Relaxed structures: PbGe5

A uniaxial stress strained PbGe5 along [100]. Positive strain is tensile. The atoms and the rest of the lattice relaxed, so that the only stress is the imposed one.

PbGe5 (C2/m), -1.5% uniaxial strain along [100], relaxed in PBE (Quantum ESPRESSO):
{"group": "C2/m", "cell": {"a": 15.589, "b": 4.142, "c": 10.245, "beta": 105.66}, "sites": [["Ge", "4i", 0.0349, 0.5, 0.1226], ["Ge", "4i", 0.0656, 0, 0.6034], ["Ge", "4i", 0.0852, 0.5, 0.7511], ["Ge", "4i", 0.128, 0, 0.178], ["Ge", "4i", 0.2407, 0.5, 0.9254], ["Pb", "4i", 0.1836, 0, 0.4532]]}

PbGe5 (C2/m), +1.5% uniaxial strain along [100], relaxed in PBE (Quantum ESPRESSO):
{"group": "C2/m", "cell": {"a": 16.064, "b": 4.125, "c": 10.141, "beta": 105.77}, "sites": [["Ge", "4i", 0.0352, 0.5, 0.1236], ["Ge", "4i", 0.0654, 0, 0.6019], ["Ge", "4i", 0.0852, 0.5, 0.7523], ["Ge", "4i", 0.1281, 0, 0.177], ["Ge", "4i", 0.2408, 0.5, 0.9243], ["Pb", "4i", 0.184, 0, 0.4556]]}

PbGe5 (C2/m), +3% uniaxial strain along [100], relaxed in PBE (Quantum ESPRESSO):
{"group": "C2/m", "cell": {"a": 16.301, "b": 4.115, "c": 10.091, "beta": 105.9}, "sites": [["Ge", "4i", 0.0354, 0.5, 0.1243], ["Ge", "4i", 0.0654, 0, 0.6012], ["Ge", "4i", 0.0851, 0.5, 0.7529], ["Ge", "4i", 0.1282, 0, 0.1758], ["Ge", "4i", 0.2408, 0.5, 0.9237], ["Pb", "4i", 0.184, 0, 0.4562]]}

PbGe5 (C2/m), +3% uniaxial strain along [100], other dimensions held, relaxed in PBE (Quantum ESPRESSO):
{"group": "C2/m", "cell": {"a": 16.301, "b": 4.133, "c": 10.214, "beta": 106.13}, "sites": [["Ge", "4i", 0.0352, 0.5, 0.1238], ["Ge", "4i", 0.0655, 0, 0.6014], ["Ge", "4i", 0.085, 0.5, 0.7525], ["Ge", "4i", 0.1282, 0, 0.1769], ["Ge", "4i", 0.2409, 0.5, 0.924], ["Pb", "4i", 0.1838, 0, 0.4559]]}
